Relaxed structures: Hf3TaC4

In Hf3TaC4, every Ta atom was replaced by Ti, V or Zr. Each began in the structure of Hf3TaC4, and the atoms and the lattice relaxed within its symmetry.

Hf3TaC4 (I4/mmm), relaxed in PBEsol (our DFT code):
{"group": "I4/mmm", "cell": {"a": 4.561, "c": 9.11}, "sites": [["C", "4c", 0, 0.5, 0], ["C", "4e", 0, 0, 0.2536], ["Hf", "2a", 0, 0, 0], ["Hf", "4d", 0, 0.5, 0.25], ["Ta", "2b", 0, 0, 0.5]]}

Hf3TaC4 (I4/mmm), relaxed in BEEF-vdW (VASP):
{"group": "I4/mmm", "cell": {"a": 4.6, "c": 9.188}, "sites": [["C", "4c", 0, 0.5, 0], ["C", "4e", 0, 0, 0.2534], ["Hf", "2a", 0, 0, 0], ["Hf", "4d", 0, 0.5, 0.25], ["Ta", "2b", 0, 0, 0.5]]}

Hf3TaC4 (I4/mmm), relaxed in r2SCAN+SOC (our DFT code):
{"group": "I4/mmm", "cell": {"a": 4.588, "c": 9.163}, "sites": [["C", "4c", 0, 0.5, 0], ["C", "4e", 0, 0, 0.2538], ["Hf", "2a", 0, 0, 0], ["Hf", "4d", 0, 0.5, 0.25], ["Ta", "2b", 0, 0, 0.5]]}

Hf3TiC4 (I4/mmm), relaxed in PBEsol (our DFT code):
{"group": "I4/mmm", "cell": {"a": 4.543, "c": 9.066}, "sites": [["C", "4c", 0, 0.5, 0], ["C", "4e", 0, 0, 0.254], ["Hf", "2a", 0, 0, 0], ["Hf", "4d", 0, 0.5, 0.25], ["Ti", "2b", 0, 0, 0.5]]}

Hf3TiC4 (I4/mmm), relaxed in BEEF-vdW (VASP):
{"group": "I4/mmm", "cell": {"a": 4.586, "c": 9.152}, "sites": [["C", "4c", 0, 0.5, 0], ["C", "4e", 0, 0, 0.2539], ["Hf", "2a", 0, 0, 0], ["Hf", "4d", 0, 0.5, 0.25], ["Ti", "2b", 0, 0, 0.5]]}

Hf3TiC4 (I4/mmm), relaxed in r2SCAN+SOC (our DFT code):
{"group": "I4/mmm", "cell": {"a": 4.574, "c": 9.127}, "sites": [["C", "4c", 0, 0.5, 0], ["C", "4e", 0, 0, 0.2538], ["Hf", "2a", 0, 0, 0], ["Hf", "4d", 0, 0.5, 0.25], ["Ti", "2b", 0, 0, 0.5]]}

Hf3VC4 (I4/mmm), relaxed in PBEsol (our DFT code):
{"group": "I4/mmm", "cell": {"a": 4.513, "c": 8.962}, "sites": [["C", "4c", 0, 0.5, 0], ["C", "4e", 0, 0, 0.256], ["Hf", "2a", 0, 0, 0], ["Hf", "4d", 0, 0.5, 0.25], ["V", "2b", 0, 0, 0.5]]}

Hf3VC4 (I4/mmm), relaxed in BEEF-vdW (VASP):
{"group": "I4/mmm", "cell": {"a": 4.557, "c": 9.052}, "sites": [["C", "4c", 0, 0.5, 0], ["C", "4e", 0, 0, 0.2554], ["Hf", "2a", 0, 0, 0], ["Hf", "4d", 0, 0.5, 0.25], ["V", "2b", 0, 0, 0.5]]}

Hf3VC4 (I4/mmm), relaxed in r2SCAN+SOC (our DFT code):
{"group": "I4/mmm", "cell": {"a": 4.543, "c": 9.019}, "sites": [["C", "4c", 0, 0.5, 0], ["C", "4e", 0, 0, 0.2555], ["Hf", "2a", 0, 0, 0], ["Hf", "4d", 0, 0.5, 0.25], ["V", "2b", 0, 0, 0.5]]}

Hf3ZrC4 (I4/mmm), relaxed in r2SCAN (our DFT code):
{"group": "I4/mmm", "cell": {"a": 4.658, "c": 9.318}, "sites": [["C", "4c", 0, 0.5, 0], ["C", "4e", 0, 0, 0.2485], ["Hf", "2a", 0, 0, 0], ["Hf", "4d", 0, 0.5, 0.25], ["Zr", "2b", 0, 0, 0.5]]}

Hf3ZrC4 (I4/mmm), relaxed in PBEsol (our DFT code):
{"group": "I4/mmm", "cell": {"a": 4.622, "c": 9.247}, "sites": [["C", "4c", 0, 0.5, 0], ["C", "4e", 0, 0, 0.2487], ["Hf", "2a", 0, 0, 0], ["Hf", "4d", 0, 0.5, 0.25], ["Zr", "2b", 0, 0, 0.5]]}

Hf3ZrC4 (I4/mmm), relaxed in BEEF-vdW (VASP):
{"group": "I4/mmm", "cell": {"a": 4.664, "c": 9.33}, "sites": [["C", "4c", 0, 0.5, 0], ["C", "4e", 0, 0, 0.2486], ["Hf", "2a", 0, 0, 0], ["Hf", "4d", 0, 0.5, 0.25], ["Zr", "2b", 0, 0, 0.5]]}

Hf3ZrC4 (I4/mmm), relaxed in r2SCAN+SOC (our DFT code):
{"group": "I4/mmm", "cell": {"a": 4.655, "c": 9.312}, "sites": [["C", "4c", 0, 0.5, 0], ["C", "4e", 0, 0, 0.2484], ["Hf", "2a", 0, 0, 0], ["Hf", "4d", 0, 0.5, 0.25], ["Zr", "2b", 0, 0, 0.5]]}

Hf3VC4 (I4/mmm), held on the lattice of Hf3TaC4, relaxed in r2SCAN (our DFT code):
{"group": "I4/mmm", "cell": {"a": 4.591, "c": 9.169}, "sites": [["C", "4c", 0, 0.5, 0], ["C", "4e", 0, 0, 0.2548], ["Hf", "2a", 0, 0, 0], ["Hf", "4d", 0, 0.5, 0.25], ["V", "2b", 0, 0, 0.5]]}

Hf3VC4 (I4/mmm), held on the lattice of Hf3TaC4, relaxed in PBEsol (our DFT code):
{"group": "I4/mmm", "cell": {"a": 4.561, "c": 9.11}, "sites": [["C", "4c", 0, 0.5, 0], ["C", "4e", 0, 0, 0.2551], ["Hf", "2a", 0, 0, 0], ["Hf", "4d", 0, 0.5, 0.25], ["V", "2b", 0, 0, 0.5]]}

Hf3VC4 (I4/mmm), held on the lattice of Hf3TaC4, relaxed in BEEF-vdW (VASP):
{"group": "I4/mmm", "cell": {"a": 4.6, "c": 9.188}, "sites": [["C", "4c", 0, 0.5, 0], ["C", "4e", 0, 0, 0.2546], ["Hf", "2a", 0, 0, 0], ["Hf", "4d", 0, 0.5, 0.25], ["V", "2b", 0, 0, 0.5]]}

Hf3VC4 (I4/mmm), held on the lattice of Hf3TaC4, relaxed in r2SCAN+SOC (our DFT code):
{"group": "I4/mmm", "cell": {"a": 4.588, "c": 9.163}, "sites": [["C", "4c", 0, 0.5, 0], ["C", "4e", 0, 0, 0.2547], ["Hf", "2a", 0, 0, 0], ["Hf", "4d", 0, 0.5, 0.25], ["V", "2b", 0, 0, 0.5]]}
